Relaxed structures: IrGeP

One point defect at a time was put into IrGeP: Ge-on-P antisite; Ge vacancy; Ge-on-Ir antisite. The perfect cell has 24 atoms. Its lattice was held, and the atoms relaxed.

A neutral Ge-on-P antisite in IrGeP (Pmn21), 24-atom cell, relaxed in r2SCAN:
24
Lattice="-5.8097 5.3877 0 5.8097 5.3877 0 0 -5.3877 -6.1018" pbc="T T T"
Ir -2.906 1.22 -6.099
Ir 2.906 1.22 -6.099
Ir 0 1.25 -6.023
P -4.348 -0.451 -5.296
P 4.348 -0.451 -5.296
P -1.449 -0.427 -5.294
P 1.449 -0.427 -5.294
Ge 0 -3.088 -3.867
Ge -2.925 2.194 -3.824
Ge 0 2.217 -3.755
Ge 2.925 2.194 -3.824
Ir -1.451 -1.198 -3.051
Ir 1.451 -1.198 -3.051
Ir -1.49 4.097 -3.078
Ir 1.49 4.097 -3.078
P 0 0.432 -2.232
P -2.859 5.819 -2.246
P 2.859 5.819 -2.246
Ge 0 5.871 -2.247
Ge -1.458 3.17 -0.785
Ge 1.458 3.17 -0.785
Ge -1.449 8.569 -0.775
Ge 1.449 8.569 -0.775
Ir 0 1.209 0.001

A neutral Ge-on-P antisite in IrGeP (Pmn21), 24-atom cell, relaxed in PBEsol:
24
Lattice="-5.7516 5.3856 0 5.7516 5.3856 0 0 -5.3856 -6.0792" pbc="T T T"
Ir 0 1.249 -5.997
P -4.305 -0.457 -5.267
P 4.305 -0.457 -5.267
P -1.434 -0.433 -5.264
P 1.434 -0.433 -5.264
Ge 0 -3.084 -3.87
Ge -2.897 2.191 -3.814
Ge 2.897 2.191 -3.814
Ge 0 2.211 -3.745
Ir -1.473 4.1 -3.072
Ir 1.473 4.1 -3.072
Ir -1.438 -1.195 -3.043
Ir 1.438 -1.195 -3.043
P 0 0.435 -2.212
P -2.833 5.821 -2.227
P 2.833 5.821 -2.227
Ge 0 5.882 -2.232
Ge -1.442 3.172 -0.788
Ge 1.442 3.172 -0.788
Ge -1.435 8.565 -0.778
Ge 1.435 8.565 -0.778
Ir 0 1.204 -0.005
Ir -2.877 6.602 -0.001
Ir 2.877 6.602 -0.001

A neutral Ge vacancy in IrGeP (Pmn21), 24-atom cell, relaxed in r2SCAN:
23
Lattice="-5.8097 5.3877 0 5.8097 5.3877 0 0 -5.3877 -6.1018" pbc="T T T"
Ir 0 1.214 -6.09
P -4.342 -0.463 -5.327
P 4.342 -0.463 -5.327
P -1.469 -0.436 -5.252
P 1.469 -0.436 -5.252
Ge -3.09 2.235 -3.838
Ge 3.09 2.235 -3.838
Ge 0 2.251 -3.793
Ir -1.433 4.218 -3.057
Ir 1.433 4.218 -3.057
Ir -1.512 -1.162 -3.031
Ir 1.512 -1.162 -3.031
P 0 0.423 -2.265
P -2.912 5.869 -2.263
P 2.912 5.869 -2.263
P 0 5.584 -2.028
Ge -1.462 3.177 -0.763
Ge 1.462 3.177 -0.763
Ge -1.461 8.549 -0.821
Ge 1.461 8.549 -0.821
Ir 0 1.165 -0.08
Ir -2.924 6.612 -0.012
Ir 2.924 6.612 -0.012

A neutral Ge vacancy in IrGeP (Pmn21), 24-atom cell, relaxed in PBEsol:
23
Lattice="-5.7516 5.3856 0 5.7516 5.3856 0 0 -5.3856 -6.0792" pbc="T T T"
Ir 0 1.213 -6.066
P -4.3 -0.47 -5.299
P 4.3 -0.47 -5.299
P -1.453 -0.442 -5.227
P 1.453 -0.442 -5.227
Ge -3.062 2.232 -3.83
Ge 0 2.249 -3.783
Ge 3.062 2.232 -3.83
Ir -1.425 4.216 -3.053
Ir 1.425 4.216 -3.053
Ir -1.489 -1.164 -3.025
Ir 1.489 -1.164 -3.025
P 0 0.433 -2.242
P -2.889 5.871 -2.245
P 2.889 5.871 -2.245
P 0 5.602 -2.022
Ge -1.444 3.177 -0.769
Ge 1.444 3.177 -0.769
Ge -1.445 8.545 -0.823
Ge 1.445 8.545 -0.823
Ir 0 1.168 -0.071
Ir -2.893 6.606 -0.014
Ir 2.893 6.606 -0.014

A neutral Ge-on-Ir antisite in IrGeP (Pmn21), 24-atom cell, relaxed in r2SCAN:
24
Lattice="-5.8097 5.3877 0 5.8097 5.3877 0 0 -5.3877 -6.1018" pbc="T T T"
Ir 0 1.224 -6.091
Ge 0 -4.277 -5.999
P -4.184 -0.506 -5.29
P 4.184 -0.506 -5.29
P -1.472 -0.443 -5.301
P 1.472 -0.443 -5.301
Ge -2.899 2.217 -3.871
Ge 2.899 2.217 -3.871
Ge 0 2.25 -3.83
Ge 0 -3.174 -3.69
Ir -1.462 -1.21 -3.041
Ir 1.462 -1.21 -3.041
Ir -1.476 4.178 -3.048
Ir 1.476 4.178 -3.048
P 0 0.43 -2.325
P 0 5.802 -2.202
P -2.896 5.864 -2.246
P 2.896 5.864 -2.246
Ge -1.454 3.188 -0.778
Ge 1.454 3.188 -0.778
Ge -1.446 8.567 -0.779
Ge 1.446 8.567 -0.779
Ir -2.832 6.651 -0.038
Ir 2.832 6.651 -0.038

A neutral Ge-on-Ir antisite in IrGeP (Pmn21), 24-atom cell, relaxed in PBEsol:
24
Lattice="-5.7516 5.3856 0 5.7516 5.3856 0 0 -5.3856 -6.0792" pbc="T T T"
Ir 0 1.218 -6.069
Ge 0 -4.264 -5.989
P -4.136 -0.528 -5.261
P 4.136 -0.528 -5.261
P -1.464 -0.447 -5.269
P 1.464 -0.447 -5.269
Ge -2.875 2.218 -3.862
Ge 2.875 2.218 -3.862
Ge 0 2.253 -3.821
Ge 0 -3.175 -3.68
Ir -1.449 -1.205 -3.034
Ir 1.449 -1.205 -3.034
Ir -1.462 4.182 -3.039
Ir 1.462 4.182 -3.039
P 0 0.443 -2.31
P 0 5.804 -2.18
P -2.873 5.87 -2.229
P 2.873 5.87 -2.229
Ge -1.438 3.194 -0.78
Ge 1.438 3.194 -0.78
Ge -1.433 8.555 -0.787
Ge 1.433 8.555 -0.787
Ir -2.824 6.642 -0.039
Ir 2.824 6.642 -0.039
